Relaxed structures: CoNiAs2

Films of CoNiAs2 with (001) faces were cut to different thicknesses. Each has the bulk's composition, and bare surfaces. Indices refer to the conventional cell of the ordered crystal (Pnnm). On the hexagonal axes of the simpler crystal in which Co and Ni aren't told apart, (001) is of the type {11-20}. The in-plane lattice was held at the bulk's, and all atoms relaxed.

The (001) surface of CoNiAs2 (Pnnm), 3.6 Å film, relaxed in PBE (VASP):
8
Lattice="5.0121 0 0 0 6.2256 0 0 0 14.8051" pbc="T T F"
As 0 0 6.2
As 2.506 3.113 6.2
Co 1.253 1.556 7.403
Ni 3.759 1.556 7.403
Ni 1.253 4.669 7.403
Co 3.759 4.669 7.403
As 2.506 0 8.605
As 0 3.113 8.605

The (001) surface of CoNiAs2 (Pnnm), 5.4 Å film, relaxed in PBE (VASP):
12
Lattice="5.0121 0 0 0 6.2256 0 0 0 16.6103" pbc="T T F"
As 4.977 0.414 6.481
As 2.541 2.699 6.481
Ni 1.253 4.669 6.703
Co 3.759 4.669 6.804
Co 1.253 1.556 8.305
Ni 3.759 1.556 8.305
As 0.024 3.543 8.305
As 2.482 5.796 8.305
Co 3.759 4.669 9.806
Ni 1.253 4.669 9.908
As 4.977 0.414 10.129
As 2.541 2.699 10.129

The (001) surface of CoNiAs2 (Pnnm), 7.2 Å film, relaxed in PBE (VASP):
16
Lattice="5.0121 0 0 0 6.2256 0 0 0 18.4154" pbc="T T F"
As 0.008 0.342 6.325
As 2.498 2.771 6.325
Ni 1.253 4.669 6.86
Co 3.759 4.669 6.877
Ni 3.759 1.556 8.029
Co 1.253 1.556 8.109
As 4.98 3.601 8.453
As 2.538 5.737 8.453
As 0.032 0.488 9.962
As 2.474 2.625 9.962
Co 3.759 4.669 10.306
Ni 1.253 4.669 10.386
Co 1.253 1.556 11.538
Ni 3.759 1.556 11.555
As 5.004 3.454 12.09
As 2.514 5.884 12.09
